Relaxed structures: InGa4Al2Sb7

One point defect at a time was put into InGa4Al2Sb7: Ga vacancy (site 4 of 4); Sb vacancy (site 2 of 7); Al-on-Sb antisite (site 5 of 7). The perfect cell has 28 atoms. Its lattice was held, and the atoms relaxed.

InGa4Al2Sb7 (P1), relaxed in PBE:
28
Lattice="-7.3512 2.2206 -0.0014 0 8.8823 0 1.334 4.4411 -13.2444" pbc="T T T"
Sb 0.811 6.662 -11.846
Sb 0.811 11.104 -11.846
In -1.995 6.66 -11.361
In -1.995 11.101 -11.361
Sb -2.723 4.44 -9.778
Sb -2.723 8.881 -9.778
Ga -5.375 8.882 -9.414
Ga -5.375 13.323 -9.414
Sb -6.059 6.662 -8.032
Sb -6.059 11.103 -8.032
Ga -1.348 4.44 -7.479
Ga -1.348 8.881 -7.479
Sb -2.023 6.662 -6.097
Sb -2.023 11.103 -6.097
Ga -4.697 6.662 -5.701
Ga -4.697 11.103 -5.701
Sb -5.366 4.442 -4.31
Sb -5.366 8.883 -4.31
Al -0.669 2.221 -3.762
Al -0.669 6.662 -3.762
Sb -1.336 4.442 -2.366
Sb -1.336 8.883 -2.366
Ga -4.006 4.441 -1.986
Ga -4.006 8.882 -1.986
Sb -4.694 2.221 -0.621
Sb -4.694 6.662 -0.621
Al -7.316 6.662 -0.035
Al -7.316 11.103 -0.035

A neutral Ga vacancy (site 4 of 4) in InGa4Al2Sb7 (P1), 28-atom cell, relaxed in PBE:
27
Lattice="-7.3512 2.2206 -0.0014 0 8.8823 0 1.334 4.4411 -13.2444" pbc="T T T"
Sb 0.873 6.613 -11.907
Sb 0.83 11.099 -11.845
In -1.993 6.575 -11.563
In -2.023 11.104 -11.507
Sb -2.714 8.832 -9.897
Sb -2.703 4.427 -9.806
Ga -5.369 8.875 -9.428
Ga -5.359 13.333 -9.37
Sb -6.047 11.082 -7.984
Sb -6.034 6.7 -7.943
Ga -1.356 4.462 -7.461
Ga -1.372 8.882 -7.53
Sb -2.022 6.699 -6.051
Sb -2.037 11.099 -6.085
Ga -4.708 11.067 -5.59
Ga -4.705 6.779 -5.527
Sb -5.383 4.465 -4.279
Sb -5.307 8.973 -3.898
Al -0.695 2.178 -3.705
Al -0.704 6.77 -3.658
Sb -1.359 4.461 -2.371
Sb -1.592 8.931 -2.26
Ga -4.032 4.419 -1.936
Sb -4.623 1.957 -0.947
Sb -4.657 6.801 -0.825
Al -7.249 6.66 -0.071
Al -7.247 11.05 -0.148

A neutral Sb vacancy (site 2 of 7) in InGa4Al2Sb7 (P1), 28-atom cell, spin-polarized, relaxed in PBE:
27
Lattice="-7.3512 2.2206 -0.0014 0 8.8823 0 1.334 4.4411 -13.2444" pbc="T T T"
Sb 0.683 6.718 -11.922
Sb 0.734 11.084 -11.863
In -2.094 10.712 -11.146
In -2.048 7.363 -10.753
Sb -2.613 4.501 -9.966
Ga -5.697 8.866 -9.465
Ga -5.246 13.344 -9.531
Sb -5.987 11.143 -8.094
Sb -6.044 6.612 -8.033
Ga -1.358 8.693 -7.816
Ga -1.417 4.367 -7.585
Sb -2.007 10.947 -6.292
Sb -2.005 6.6 -6.174
Ga -4.665 6.68 -5.675
Ga -4.663 11.052 -5.698
Sb -5.332 4.414 -4.332
Sb -5.325 8.892 -4.215
Al -0.662 2.171 -3.879
Al -0.659 6.661 -3.796
Sb -1.348 4.403 -2.447
Sb -1.309 8.888 -2.378
Ga -4.026 4.422 -1.946
Ga -3.966 8.973 -1.799
Sb -4.63 6.657 -0.561
Sb -4.608 2.332 -0.319
Al -7.267 6.696 -0.098
Al -7.312 2.219 -0.015

A neutral Al-on-Sb antisite (site 5 of 7) in InGa4Al2Sb7 (P1), 28-atom cell, relaxed in PBE:
28
Lattice="-7.3512 2.2206 -0.0014 0 8.8823 0 1.334 4.4411 -13.2444" pbc="T T T"
Sb 0.816 11.1 -11.865
Sb 0.816 6.661 -11.848
In -1.993 6.674 -11.372
In -1.989 11.09 -11.377
Sb -2.724 4.441 -9.78
Sb -2.727 8.884 -9.753
Ga -5.384 8.893 -9.402
Ga -5.376 13.327 -9.425
Sb -6.045 6.664 -8.007
Sb -6.04 11.118 -7.995
Ga -1.346 4.463 -7.479
Ga -1.331 8.886 -7.452
Sb -2.045 6.671 -6.059
Sb -2.042 11.121 -6.09
Ga -4.75 6.779 -5.621
Ga -4.709 11 -5.626
Sb -5.349 4.445 -4.333
Al -5.383 8.903 -4.3
Al -0.654 2.205 -3.763
Al -0.615 6.64 -3.762
Sb -1.345 4.428 -2.373
Sb -1.334 8.859 -2.381
Ga -4.059 8.873 -2.135
Ga -4.024 4.43 -1.983
Sb -4.678 2.183 -0.643
Sb -4.678 6.679 -0.646
Al -7.3 6.652 -0.055
Al -7.303 11.105 -0.05
